Relaxed structures: Ti3Sb

A uniaxial stress strained Ti3Sb along [001]. Positive strain is tensile. The atoms and the rest of the lattice relaxed, so that the only stress is the imposed one.

Ti3Sb (Pm-3n), -0.8% uniaxial strain along [001], relaxed in PBE (VASP):
{"group": "P4_2/mmc", "cell": {"a": 5.229, "c": 5.176}, "sites": [["Sb", "2c", 0, 0.5, 0], ["Ti", "2e", 0, 0, 0.25], ["Ti", "4k", 0.2511, 0.5, 0.5]]}

Ti3Sb (Pm-3n), -1.6% uniaxial strain along [001], relaxed in PBE (VASP):
{"group": "P4_2/mmc", "cell": {"a": 5.242, "c": 5.134}, "sites": [["Sb", "2c", 0, 0.5, 0], ["Ti", "2e", 0, 0, 0.25], ["Ti", "4k", 0.2523, 0.5, 0.5]]}

Ti3Sb (Pm-3n), -2.4% uniaxial strain along [001], relaxed in PBE (VASP):
{"group": "P4_2/mmc", "cell": {"a": 5.254, "c": 5.092}, "sites": [["Sb", "2c", 0, 0.5, 0], ["Ti", "2e", 0, 0, 0.25], ["Ti", "4k", 0.2535, 0.5, 0.5]]}

Ti3Sb (Pm-3n), -2.4% uniaxial strain along [001], other dimensions held, relaxed in PBE (VASP):
{"group": "P4_2/mmc", "cell": {"a": 5.217, "c": 5.092}, "sites": [["Sb", "2c", 0, 0.5, 0], ["Ti", "2e", 0, 0, 0.25], ["Ti", "4k", 0.2527, 0.5, 0.5]]}
